Relaxed structures: SrOs2O6

Biaxial strain was applied to SrOs2O6 in the (0001) plane. Positive strain is tensile. Indices refer to the conventional cell of the ordered crystal (P-31m). The atoms and the rest of the lattice relaxed, so that the only stress is the imposed one.

SrOs2O6 (P-31m), relaxed in r2SCAN-L (VASP):
{"group": "P-31m", "cell": {"a": 5.345, "c": 5.115}, "sites": [["O", "6k", 0, 0.3799, 0.298], ["Os", "2d", "1/3", "2/3", 0.5], ["Sr", "1a", 0, 0, 0]]}

SrOs2O6 (P-31m), relaxed in r2SCANh (our DFT code):
{"group": "P-31m", "cell": {"a": 5.289, "c": 5.123}, "sites": [["O", "6k", 0, 0.3812, 0.3021], ["Os", "2d", "1/3", "2/3", 0.5], ["Sr", "1a", 0, 0, 0]]}

SrOs2O6 (P-31m), +0.5% biaxial strain in the (0001) plane, relaxed in r2SCAN (our DFT code):
{"group": "P-31m", "cell": {"a": 5.331, "c": 5.092}, "sites": [["O", "6k", 0, 0.3816, 0.3008], ["Os", "2d", "1/3", "2/3", 0.5], ["Sr", "1a", 0, 0, 0]]}

SrOs2O6 (P-31m), +0.5% biaxial strain in the (0001) plane, relaxed in PBEsol (our DFT code):
{"group": "P-31m", "cell": {"a": 5.32, "c": 5.063}, "sites": [["O", "6k", 0, 0.3807, 0.3], ["Os", "2d", "1/3", "2/3", 0.5], ["Sr", "1a", 0, 0, 0]]}

SrOs2O6 (P-31m), +0.5% biaxial strain in the (0001) plane, relaxed in r2SCAN-L (VASP):
{"group": "P-31m", "cell": {"a": 5.371, "c": 5.085}, "sites": [["O", "6k", 0, 0.3806, 0.2979], ["Os", "2d", "1/3", "2/3", 0.5], ["Sr", "1a", 0, 0, 0]]}

SrOs2O6 (P-31m), +0.5% biaxial strain in the (0001) plane, relaxed in r2SCANh (our DFT code):
{"group": "P-31m", "cell": {"a": 5.315, "c": 5.088}, "sites": [["O", "6k", 0, 0.3821, 0.3018], ["Os", "2d", "1/3", "2/3", 0.5], ["Sr", "1a", 0, 0, 0]]}

SrOs2O6 (P-31m), +0.5% biaxial strain in the (0001) plane, relaxed in HSE06 (our DFT code):
{"group": "P-31m", "cell": {"a": 5.308, "c": 5.131}, "sites": [["O", "6k", 0, 0.3823, 0.3042], ["Os", "2d", "1/3", "2/3", 0.5], ["Sr", "1a", 0, 0, 0]]}

SrOs2O6 (P-31m), +0.5% biaxial strain in the (0001) plane, relaxed in LDA (SIESTA):
{"group": "P-31m", "cell": {"a": 5.308, "c": 4.918}, "sites": [["O", "6k", 0, 0.3819, 0.2955], ["Os", "2d", "1/3", "2/3", 0.5], ["Sr", "1a", 0, 0, 0]]}

SrOs2O6 (P-31m), +1% biaxial strain in the (0001) plane, relaxed in r2SCAN (our DFT code):
{"group": "P-31m", "cell": {"a": 5.358, "c": 5.056}, "sites": [["O", "6k", 0, 0.3825, 0.3004], ["Os", "2d", "1/3", "2/3", 0.5], ["Sr", "1a", 0, 0, 0]]}

SrOs2O6 (P-31m), +1% biaxial strain in the (0001) plane, relaxed in PBEsol (our DFT code):
{"group": "P-31m", "cell": {"a": 5.346, "c": 5.029}, "sites": [["O", "6k", 0, 0.3814, 0.2998], ["Os", "2d", "1/3", "2/3", 0.5], ["Sr", "1a", 0, 0, 0]]}

SrOs2O6 (P-31m), +1% biaxial strain in the (0001) plane, relaxed in r2SCAN-L (VASP):
{"group": "P-31m", "cell": {"a": 5.398, "c": 5.047}, "sites": [["O", "6k", 0, 0.3814, 0.2976], ["Os", "2d", "1/3", "2/3", 0.5], ["Sr", "1a", 0, 0, 0]]}

SrOs2O6 (P-31m), +1% biaxial strain in the (0001) plane, relaxed in r2SCANh (our DFT code):
{"group": "P-31m", "cell": {"a": 5.341, "c": 5.053}, "sites": [["O", "6k", 0, 0.383, 0.3016], ["Os", "2d", "1/3", "2/3", 0.5], ["Sr", "1a", 0, 0, 0]]}

SrOs2O6 (P-31m), +1% biaxial strain in the (0001) plane, relaxed in HSE06 (our DFT code):
{"group": "P-31m", "cell": {"a": 5.335, "c": 5.099}, "sites": [["O", "6k", 0, 0.3831, 0.3042], ["Os", "2d", "1/3", "2/3", 0.5], ["Sr", "1a", 0, 0, 0]]}

SrOs2O6 (P-31m), +1% biaxial strain in the (0001) plane, relaxed in LDA (SIESTA):
{"group": "P-31m", "cell": {"a": 5.335, "c": 4.878}, "sites": [["O", "6k", 0, 0.3826, 0.2951], ["Os", "2d", "1/3", "2/3", 0.5], ["Sr", "1a", 0, 0, 0]]}

SrOs2O6 (P-31m), +1.5% biaxial strain in the (0001) plane, relaxed in r2SCAN (our DFT code):
{"group": "P-31m", "cell": {"a": 5.384, "c": 5.022}, "sites": [["O", "6k", 0, 0.3831, 0.3002], ["Os", "2d", "1/3", "2/3", 0.5], ["Sr", "1a", 0, 0, 0]]}

SrOs2O6 (P-31m), +1.5% biaxial strain in the (0001) plane, relaxed in PBEsol (our DFT code):
{"group": "P-31m", "cell": {"a": 5.373, "c": 4.994}, "sites": [["O", "6k", 0, 0.3822, 0.2996], ["Os", "2d", "1/3", "2/3", 0.5], ["Sr", "1a", 0, 0, 0]]}

SrOs2O6 (P-31m), +1.5% biaxial strain in the (0001) plane, relaxed in r2SCAN-L (VASP):
{"group": "P-31m", "cell": {"a": 5.425, "c": 5.011}, "sites": [["O", "6k", 0, 0.3822, 0.2973], ["Os", "2d", "1/3", "2/3", 0.5], ["Sr", "1a", 0, 0, 0]]}

SrOs2O6 (P-31m), +1.5% biaxial strain in the (0001) plane, relaxed in r2SCANh (our DFT code):
{"group": "P-31m", "cell": {"a": 5.368, "c": 5.019}, "sites": [["O", "6k", 0, 0.3838, 0.3013], ["Os", "2d", "1/3", "2/3", 0.5], ["Sr", "1a", 0, 0, 0]]}

SrOs2O6 (P-31m), +1.5% biaxial strain in the (0001) plane, relaxed in HSE06 (our DFT code):
{"group": "P-31m", "cell": {"a": 5.361, "c": 5.067}, "sites": [["O", "6k", 0, 0.3839, 0.304], ["Os", "2d", "1/3", "2/3", 0.5], ["Sr", "1a", 0, 0, 0]]}

SrOs2O6 (P-31m), +1.5% biaxial strain in the (0001) plane, relaxed in LDA (SIESTA):
{"group": "P-31m", "cell": {"a": 5.361, "c": 4.84}, "sites": [["O", "6k", 0, 0.3833, 0.2947], ["Os", "2d", "1/3", "2/3", 0.5], ["Sr", "1a", 0, 0, 0]]}

SrOs2O6 (P-31m), +1.5% biaxial strain in the (0001) plane, other dimensions held, relaxed in r2SCAN (our DFT code):
{"group": "P-31m", "cell": {"a": 5.384, "c": 5.13}, "sites": [["O", "6k", 0, 0.3827, 0.3037], ["Os", "2d", "1/3", "2/3", 0.5], ["Sr", "1a", 0, 0, 0]]}

SrOs2O6 (P-31m), +1.5% biaxial strain in the (0001) plane, other dimensions held, relaxed in PBEsol (our DFT code):
{"group": "P-31m", "cell": {"a": 5.373, "c": 5.099}, "sites": [["O", "6k", 0, 0.3817, 0.3031], ["Os", "2d", "1/3", "2/3", 0.5], ["Sr", "1a", 0, 0, 0]]}

SrOs2O6 (P-31m), +1.5% biaxial strain in the (0001) plane, other dimensions held, relaxed in r2SCAN-L (VASP):
{"group": "P-31m", "cell": {"a": 5.425, "c": 5.116}, "sites": [["O", "6k", 0, 0.3817, 0.3008], ["Os", "2d", "1/3", "2/3", 0.5], ["Sr", "1a", 0, 0, 0]]}

SrOs2O6 (P-31m), +1.5% biaxial strain in the (0001) plane, other dimensions held, relaxed in r2SCANh (our DFT code):
{"group": "P-31m", "cell": {"a": 5.368, "c": 5.123}, "sites": [["O", "6k", 0, 0.3834, 0.3047], ["Os", "2d", "1/3", "2/3", 0.5], ["Sr", "1a", 0, 0, 0]]}

SrOs2O6 (P-31m), +1.5% biaxial strain in the (0001) plane, other dimensions held, relaxed in HSE06 (our DFT code):
{"group": "P-31m", "cell": {"a": 5.361, "c": 5.165}, "sites": [["O", "6k", 0, 0.3836, 0.3071], ["Os", "2d", "1/3", "2/3", 0.5], ["Sr", "1a", 0, 0, 0]]}

SrOs2O6 (P-31m), +1.5% biaxial strain in the (0001) plane, other dimensions held, relaxed in LDA (SIESTA):
{"group": "P-31m", "cell": {"a": 5.361, "c": 4.958}, "sites": [["O", "6k", 0, 0.3826, 0.2989], ["Os", "2d", "1/3", "2/3", 0.5], ["Sr", "1a", 0, 0, 0]]}
